Relaxed structures: Zn5S4Se

One point defect at a time was put into Zn5S4Se: S vacancy; Se-on-S antisite; Zn vacancy (next to 3 S and 1 Se). The perfect cell has 30 atoms. Its lattice was held, and the atoms relaxed.

Zn5S4Se (I-4), relaxed in PBE (VASP):
{"group": "I-4", "cell": {"a": 8.699, "c": 5.503}, "sites": [["S", "8g", 0.0995, 0.3023, 0.4998], ["Se", "2a", 0, 0, 0], ["Zn", "2d", 0, 0.5, 0.75], ["Zn", "8g", 0.1036, 0.7941, 0.2606]]}

A neutral S vacancy in Zn5S4Se (I-4), 30-atom cell, relaxed in PBE (VASP):
29
Lattice="-8.6989 0 0 0 -8.6989 0 4.3494 -4.3494 8.254" pbc="T T T"
Se -8.685 -8.688 0.009
S -5.237 -1.774 0.008
Zn 0.458 -4.325 0.94
Zn -3.405 -2.521 1.276
Zn -6.85 -0.9 1.449
Zn -1.757 -7.731 1.45
Zn -5.019 -6.233 1.565
S -0.765 -5.966 2.626
S -2.622 -9.522 2.737
S 0.851 -2.611 2.71
S -6.128 -7.816 2.816
Se -4.325 -4.286 2.785
Zn -0.871 -10.43 4.06
Zn -4.322 -8.651 4.142
Zn 0.767 -6.899 4.139
Zn -2.466 -5.289 4.136
Zn -6.214 -3.424 4.159
S -5.275 -10.371 5.488
S -3.446 -6.969 5.518
S 1.689 -5.187 5.508
S -1.698 -3.472 5.479
Se -0.182 -8.665 5.633
Zn -3.596 -11.484 6.587
Zn 3.44 -6.145 6.772
Zn 1.716 -9.51 6.938
Zn -0.04 -4.398 6.92
Zn -2.155 -8.109 7.346
S 2.678 -7.817 8.24
S 0.845 -11.318 8.251

A neutral Se-on-S antisite in Zn5S4Se (I-4), 30-atom cell, relaxed in PBE (VASP):
30
Lattice="-8.6989 0 0 0 -8.6989 0 4.3494 -4.3494 8.254" pbc="T T T"
S -3.454 -6.985 0.002
Se -6.979 -5.217 0
S -1.747 -3.479 0
S -5.209 -1.689 0
Zn -3.462 -2.548 1.317
Zn -1.775 -7.807 1.435
Zn -5.182 -6.176 1.367
Zn -0.068 -4.319 1.423
Zn -6.908 -0.901 1.434
S -2.63 -9.564 2.753
S -6.058 -7.85 2.764
S -0.874 -6.08 2.765
Se -4.342 -4.337 2.762
S 0.852 -2.614 2.763
Zn -0.907 -10.475 4.08
Zn -4.344 -8.714 4.136
Zn 0.913 -6.903 4.061
Zn -2.56 -5.251 4.183
Zn -6.157 -3.454 4.175
S -5.232 -10.431 5.492
Se 0.015 -8.687 5.494
S -3.496 -6.971 5.491
S 1.72 -5.216 5.499
S -1.707 -3.494 5.489
Zn -3.477 -11.324 6.769
Zn 3.439 -6.154 6.819
Zn 1.792 -9.6 6.937
Zn -1.762 -7.728 6.89
Zn 0.011 -4.334 6.877
Se 4.346 -4.377 8.253

A neutral Zn vacancy (next to 3 S and 1 Se) in Zn5S4Se (I-4), 30-atom cell, spin-polarized, relaxed in PBE (VASP):
29
Lattice="-8.6989 0 0 0 -8.6989 0 4.3494 -4.3494 8.254" pbc="T T T"
Se -8.683 -8.697 0.006
S -3.496 -6.949 0.029
S -6.943 -5.2 0.029
S -5.223 -1.707 0.001
Zn 0.031 -4.362 1.328
Zn -3.476 -2.598 1.323
Zn -1.829 -7.783 1.399
Zn -6.873 -0.847 1.489
S -2.637 -9.583 2.748
S -0.861 -6.074 2.749
Se -4.391 -4.437 2.685
S 0.866 -2.627 2.75
S -6.042 -7.792 2.762
Zn 0.935 -6.923 4.043
Zn -0.9 -10.491 4.075
Zn -4.39 -8.694 4.109
Zn -2.584 -5.241 4.148
Zn -6.118 -3.482 4.152
S -5.199 -10.447 5.496
Se -0.003 -8.695 5.513
S -3.486 -6.976 5.493
S 1.709 -5.21 5.507
S -1.732 -3.487 5.501
Zn 3.448 -6.135 6.817
Zn -3.41 -11.199 6.875
Zn 0.018 -4.293 6.927
Zn 1.786 -9.656 6.951
Zn -1.826 -7.815 6.971
S 2.618 -7.838 8.238
